Relaxed structures: BaLaPd2Ga2

The outermost plane of Ga on both faces of a (11-20) film of BaLaPd2Ga2 was replaced by Al, Sn or Pb. The film has 24 atoms in its cell. They relaxed, at the in-plane lattice that an earlier step gave it.

A (11-20) film of BaLaPd2Ga2, about 9 Å thick, relaxed in PBEsol:
24
Lattice="8.1594 0 0 0 7.7924 0 0 0 19.755" pbc="T T F"
Ba 0 3.896 6.4
Ga 2.493 1.239 6.601
La 4.08 3.896 6.639
Ga 5.666 6.554 6.601
Pd 5.079 1.175 6.762
Pd 3.081 6.617 6.762
Ba 0 0 8.707
Ga 6.103 2.513 8.665
Pd 2.14 2.67 8.702
Pd 6.02 5.122 8.702
Ga 2.056 5.279 8.665
La 4.08 0 9.172
La 4.08 3.896 10.583
Ba 0 3.896 11.048
Pd 6.02 1.226 11.053
Ga 2.056 1.383 11.09
Ga 6.103 6.41 11.09
Pd 2.14 6.566 11.053
Pd 3.081 2.721 12.993
Pd 5.079 5.072 12.993
La 4.08 0 13.116
Ga 5.666 2.657 13.154
Ga 2.493 5.135 13.154
Ba 0 0 13.355

A (11-20) film of BaLaPd2Ga2, about 9 Å thick, relaxed in r2SCAN:
24
Lattice="8.1594 0 0 0 7.7924 0 0 0 19.755" pbc="T T F"
Ba 0 3.896 6.317
La 4.08 3.896 6.418
Ga 2.477 1.241 6.5
Ga 5.682 6.551 6.5
Pd 5.08 1.172 6.664
Pd 3.08 6.62 6.664
Ga 6.012 2.55 8.579
Ga 2.147 5.242 8.579
Ba 0 0 8.734
Pd 2.255 2.641 8.674
Pd 5.905 5.151 8.674
La 4.08 0 9.124
La 4.08 3.896 10.631
Ba 0 3.896 11.021
Pd 5.905 1.255 11.081
Pd 2.255 6.538 11.081
Ga 2.147 1.346 11.176
Ga 6.012 6.446 11.176
Pd 3.08 2.724 13.091
Pd 5.08 5.068 13.091
La 4.08 0 13.337
Ga 5.682 2.655 13.255
Ga 2.477 5.137 13.255
Ba 0 0 13.438

A (11-20) film of BaLaPd2Ga2, about 9 Å thick, with Al for the outermost Ga, relaxed in PBEsol:
24
Lattice="8.1594 0 0 0 7.7924 0 0 0 19.9532" pbc="T T F"
Ba 0 3.896 6.484
Al 2.489 1.184 6.698
La 4.08 3.896 6.708
Al 5.67 6.608 6.698
Pd 5.034 1.179 6.853
Pd 3.126 6.614 6.853
Ga 6.094 2.508 8.738
Pd 2.158 2.645 8.736
Pd 6.001 5.148 8.736
Ga 2.065 5.284 8.738
Ba 0 0 8.899
La 4.08 0 9.313
La 4.08 3.896 10.64
Ba 0 3.896 11.054
Pd 6.001 1.251 11.217
Ga 2.065 1.388 11.215
Ga 6.094 6.404 11.215
Pd 2.158 6.541 11.217
Pd 3.126 2.718 13.101
Pd 5.034 5.075 13.101
La 4.08 0 13.246
Al 5.67 2.712 13.255
Al 2.489 5.08 13.255
Ba 0 0 13.47

A (11-20) film of BaLaPd2Ga2, about 9 Å thick, with Al for the outermost Ga, relaxed in r2SCAN:
24
Lattice="8.1594 0 0 0 7.7924 0 0 0 19.9532" pbc="T T F"
Ba 0 3.896 6.378
La 4.08 3.896 6.468
Al 2.471 1.17 6.585
Al 5.689 6.622 6.585
Pd 5.02 1.176 6.752
Pd 3.139 6.617 6.752
Ga 6 2.547 8.631
Ga 2.159 5.246 8.631
Pd 2.285 2.628 8.651
Pd 5.874 5.165 8.651
Ba 0 0 8.949
La 4.08 0 9.28
La 4.08 3.896 10.674
Ba 0 3.896 11.004
Ga 2.159 1.35 11.322
Pd 5.874 1.268 11.303
Ga 6 6.443 11.322
Pd 2.285 6.524 11.303
Pd 3.139 2.721 13.201
Pd 5.02 5.072 13.201
Al 5.689 2.726 13.368
Al 2.471 5.066 13.368
La 4.08 0 13.485
Ba 0 0 13.575

A (11-20) film of BaLaPd2Ga2, about 9 Å thick, with Sn for the outermost Ga, relaxed in PBEsol:
24
Lattice="8.1594 0 0 0 7.7924 0 0 0 19.9532" pbc="T T F"
Sn 2.838 0.985 6.218
Sn 5.321 6.808 6.218
Ba 0 3.896 6.321
La 4.08 3.896 6.838
Pd 5.592 1.574 6.933
Pd 2.568 6.218 6.933
Ba 0 0 8.342
Pd 2.135 2.446 8.781
Pd 6.024 5.347 8.781
Ga 6.389 2.799 8.948
Ga 1.771 4.993 8.948
La 4.08 0 9.194
La 4.08 3.896 10.759
Ga 1.771 1.097 11.005
Ga 6.389 6.695 11.005
Pd 6.024 1.451 11.172
Pd 2.135 6.342 11.172
Ba 0 3.896 11.611
Pd 2.568 2.322 13.02
Pd 5.592 5.47 13.02
La 4.08 0 13.115
Ba 0 0 13.632
Sn 5.321 2.911 13.735
Sn 2.838 4.881 13.735

A (11-20) film of BaLaPd2Ga2, about 9 Å thick, with Sn for the outermost Ga, relaxed in r2SCAN:
24
Lattice="8.1594 0 0 0 7.7924 0 0 0 19.9532" pbc="T T F"
Sn 2.866 0.93 6.007
Sn 5.293 6.862 6.007
Ba 0 3.896 6.172
Pd 5.634 1.6 6.813
La 4.08 3.896 6.796
Pd 2.526 6.192 6.813
Ba 0 0 8.322
Pd 2.146 2.438 8.855
Ga 6.367 2.82 8.88
Ga 1.793 4.973 8.88
Pd 6.013 5.355 8.855
La 4.08 0 9.116
La 4.08 3.896 10.838
Ga 1.793 1.076 11.073
Pd 6.013 1.459 11.098
Pd 2.146 6.334 11.098
Ga 6.367 6.716 11.073
Ba 0 3.896 11.631
Pd 2.526 2.296 13.14
Pd 5.634 5.497 13.14
La 4.08 0 13.157
Ba 0 0 13.782
Sn 5.293 2.966 13.946
Sn 2.866 4.827 13.946

A (11-20) film of BaLaPd2Ga2, about 9 Å thick, with Pb for the outermost Ga, relaxed in PBEsol:
24
Lattice="8.1594 0 0 0 7.7924 0 0 0 19.9532" pbc="T T F"
Pb 2.786 0.978 5.958
Pb 5.374 6.814 5.958
Ba 0 3.896 6.382
Pd 5.644 1.592 6.882
La 4.08 3.896 6.88
Pd 2.515 6.2 6.882
Ba 0 0 8.388
Pd 2.173 2.476 8.806
Pd 5.986 5.316 8.806
La 4.08 0 9.045
Ga 6.296 2.771 8.963
Ga 1.863 5.021 8.963
La 4.08 3.896 10.909
Ga 1.863 1.125 10.99
Ga 6.296 6.667 10.99
Pd 5.986 1.42 11.147
Pd 2.173 6.372 11.147
Ba 0 3.896 11.565
La 4.08 0 13.073
Pd 2.515 2.304 13.071
Pd 5.644 5.488 13.071
Ba 0 0 13.572
Pb 5.374 2.918 13.995
Pb 2.786 4.874 13.995

A (11-20) film of BaLaPd2Ga2, about 9 Å thick, with Pb for the outermost Ga, relaxed in r2SCAN:
24
Lattice="8.1594 0 0 0 7.7924 0 0 0 19.9532" pbc="T T F"
Pb 2.819 0.923 5.746
Pb 5.34 6.869 5.746
Ba 0 3.896 6.216
Pd 5.665 1.61 6.787
La 4.08 3.896 6.835
Pd 2.494 6.183 6.787
Ba 0 0 8.353
Pd 2.16 2.478 8.905
Ga 6.314 2.793 8.889
Ga 1.845 4.999 8.889
Pd 5.999 5.315 8.905
La 4.08 0 9.01
La 4.08 3.896 10.943
Pd 5.999 1.418 11.048
Pd 2.16 6.374 11.048
Ga 1.845 1.103 11.064
Ga 6.314 6.689 11.064
Ba 0 3.896 11.601
La 4.08 0 13.118
Pd 2.494 2.287 13.167
Pd 5.665 5.506 13.167
Ba 0 0 13.737
Pb 5.34 2.973 14.208
Pb 2.819 4.82 14.208
